Relaxed structures: Ca3Mg4Sc

In Ca3Mg4Sc, one Ca atom in 12 (next to 5 Ca, 8 Mg and 1 Sc) was replaced by Na, Ba or Eu. All runs used one cell of 32 atoms, in which the atoms and the lattice relaxed.

Ca3Mg4Sc (P4/mmm), relaxed in PBEsol:
{"group": "P4/mmm", "cell": {"a": 3.759, "c": 15.93}, "sites": [["Ca", "1a", 0, 0, 0], ["Ca", "2g", 0, 0, 0.2654], ["Mg", "2h", 0.5, 0.5, 0.1325], ["Mg", "2h", 0.5, 0.5, 0.3966], ["Sc", "1b", 0, 0, 0.5]]}

Na substituting for Ca (next to 5 Ca, 8 Mg and 1 Sc) in Ca3Mg4Sc (P4/mmm), 1 in 12, relaxed in PBEsol:
{"group": "I4mm", "cell": {"a": 7.463, "c": 32.212}, "sites": [["Ca", "2a", 0, 0, 0.362], ["Ca", "2a", 0, 0, 0.509], ["Ca", "2a", 0, 0, 0.6304], ["Ca", "2a", 0, 0, 0.8707], ["Ca", "2a", 0, 0, 0.9921], ["Ca", "4b", 0, 0.5, 0.0005], ["Ca", "4b", 0, 0.5, 0.133], ["Ca", "4b", 0, 0.5, 0.367], ["Mg", "8c", 0.2301, 0.2301, 0.0669], ["Mg", "8c", 0.2318, 0.2318, 0.4338], ["Mg", "8c", 0.2432, 0.2432, 0.8012], ["Mg", "8c", 0.2469, 0.2469, 0.1979], ["Na", "2a", 0, 0, 0.1367], ["Sc", "2a", 0, 0, 0.252], ["Sc", "2a", 0, 0, 0.7469], ["Sc", "4b", 0, 0.5, 0.2499]]}

Ba substituting for Ca (next to 5 Ca, 8 Mg and 1 Sc) in Ca3Mg4Sc (P4/mmm), 1 in 12, relaxed in PBEsol:
{"group": "I4mm", "cell": {"a": 7.507, "c": 32.543}, "sites": [["Ba", "2a", 0, 0, 0.1284], ["Ca", "2a", 0, 0, 0.0062], ["Ca", "2a", 0, 0, 0.3698], ["Ca", "2a", 0, 0, 0.4882], ["Ca", "2a", 0, 0, 0.6388], ["Ca", "2a", 0, 0, 0.8628], ["Ca", "4b", 0, 0.5, 0.1336], ["Ca", "4b", 0, 0.5, 0.3672], ["Ca", "4b", 0, 0.5, 0.499], ["Mg", "8c", 0.2224, 0.2224, 0.5643], ["Mg", "8c", 0.2321, 0.2321, 0.9327], ["Mg", "8c", 0.2451, 0.2451, 0.3022], ["Mg", "8c", 0.2483, 0.2483, 0.7011], ["Sc", "2a", 0, 0, 0.2506], ["Sc", "2a", 0, 0, 0.7528], ["Sc", "4b", 0, 0.5, 0.2506]]}

Eu substituting for Ca (next to 5 Ca, 8 Mg and 1 Sc) in Ca3Mg4Sc (P4/mmm), 1 in 12, spin-polarized, relaxed in PBEsol:
{"group": "I4mm", "cell": {"a": 7.522, "c": 31.843}, "sites": [["Ca", "2a", 0, 0, 0.0012], ["Ca", "2a", 0, 0, 0.3679], ["Ca", "2a", 0, 0, 0.4988], ["Ca", "2a", 0, 0, 0.6329], ["Ca", "2a", 0, 0, 0.8668], ["Ca", "4b", 0, 0.5, 0.0002], ["Ca", "4b", 0, 0.5, 0.1328], ["Ca", "4b", 0, 0.5, 0.3673], ["Eu", "2a", 0, 0, 0.133], ["Mg", "8c", 0.2477, 0.2477, 0.9338], ["Mg", "8c", 0.2479, 0.2479, 0.6983], ["Mg", "8c", 0.2486, 0.2486, 0.3016], ["Mg", "8c", 0.2489, 0.2489, 0.5664], ["Sc", "2a", 0, 0, 0.2486], ["Sc", "2a", 0, 0, 0.7507], ["Sc", "4b", 0, 0.5, 0.2495]]}
